Magnetic moments of Li2VMo2O8 (P1)

The starting structure is that of Li2NiW2O8 (P-1), with Ni replaced by V, and W replaced by Mo.

Method
VASP relaxed the atoms and the lattice in PBE+U, with PBE PAW potentials (Li_sv, O, V_pv, Mo_pv), a 520 eV cutoff, Gaussian smearing of 0.05 eV, U = 3.25 eV on V d, U = 4.38 eV on Mo d and 5×5×4 k-points along the computed cell's own vectors. r2SCAN was run once at that geometry, with no U, from the same starting spins. The spins are collinear and spin–orbit coupling is left out, so no moment has an orbital part. An atom's moment is the part within a sphere round it, so the atoms' moments needn't add up to the cell's. In a test, such moments on V to Ni lay typically 0.2 to 0.4 μB from measured ordered moments. In a test, a search of spin orders like the one below ended with antiparallel spins for three in four known antiferromagnets, and with parallel ones for seven in eight ferromagnets.

Computing times, on virtual CPUs of a shared Intel Xeon server
Method | k-points | Work | Runs | Total CPU time
PBE+U (VASP) | 5×5×4 | 1 cell of 13 atoms, relaxed | 17 | 7 h
r2SCAN (VASP) | 5×5×4 | 1 cell of 13 atoms, fixed geometry | 1 | 36 min
A total includes any relaxation, mostly from another method's geometry, and further runs for band edges, spin states, other properties or references, whose cells and meshes can differ.

The PBE+U formation energy is against the pure elements, each relaxed by the same method but with no U on V or Mo. It includes the fitted corrections of Wang et al. (2021) that the Materials Project uses: −0.687 eV for each O, −1.700 eV for each V and −3.202 eV for each Mo. In a test on known compounds, such values lay typically 0.05 eV per atom from measured enthalpies, and over 0.18 in one case of ten. It doesn't show whether the crystal is stable against other compounds.

Results
Property | Method and value
Net spin moment of the 13-atom cell | PBE+U gives 3.00 μB, r2SCAN gives 3.00 μB
Formation energy | PBE+U gives −2.243 eV/atom
Volume | PBE+U gives 10.65 Å³ per atom

In PBE+U the state given has parallel spins, and a gap at the computed k-points. Its spins started with sizes of 3 μB on V and 1 μB on Mo. The crystal was first relaxed from a start with parallel spins, and two other patterns of signs were then tried at that geometry. The first state was taken further. The nearest other had antiparallel spins that don't cancel, with a net moment of 1.00 μB for this cell, and lay 32 meV per atom of Mo or V above it. An order that wasn't tried may lie lower. While the symmetry was kept, the lowest of these states had partly filled d levels and no gap. So it was relaxed again with no symmetry, which lets the d orbitals fill otherwise. That lowered it by 21 meV per atom, and gave the structure and values here. The orders weren't compared again. Any distortions of under 0.02 Å were then averaged out. The crystal started in the space group P-1 and ended in P1. That change may belong to this one state at 0 K, and need not be seen in a sample.

Structure
The crystal is triclinic (P1). Its 13-atom cell in JSON:
{"lattice_angstrom": [[5.0349, -0.0118, -0.0541], [2.4986, 5.0458, 0.0139], [0.057, 2.1257, 5.4592]], "species": ["Li", "Li", "O", "O", "O", "O", "O", "O", "O", "O", "V", "Mo", "Mo"], "fractional": [[0.453, 0.5846, 0.7567], [0.5376, 0.4127, 0.243], [0.2529, 0.2477, 0.2994], [0.7569, 0.7377, 0.6928], [0.7857, 0.2692, 0.5694], [0.22, 0.7382, 0.4224], [0.3208, 0.2375, 0.8168], [0.6793, 0.7764, 0.1797], [0.8184, 0.2223, 0.0406], [0.2017, 0.7854, 0.9559], [0.9995, 0.49, 0.4981], [0.7616, 0.9685, 0.8375], [0.2247, 0.0192, 0.1554]]}

Spin moments in μB, in the same order of atoms:
PBE+U: 0.00 0.00 −0.02 −0.06 −0.03 −0.02 −0.01 −0.02 −0.01 0.02 1.89 1.01 0.12
r2SCAN: 0.00 0.00 −0.02 −0.04 −0.08 −0.02 0.00 −0.01 0.00 0.04 1.93 0.77 0.20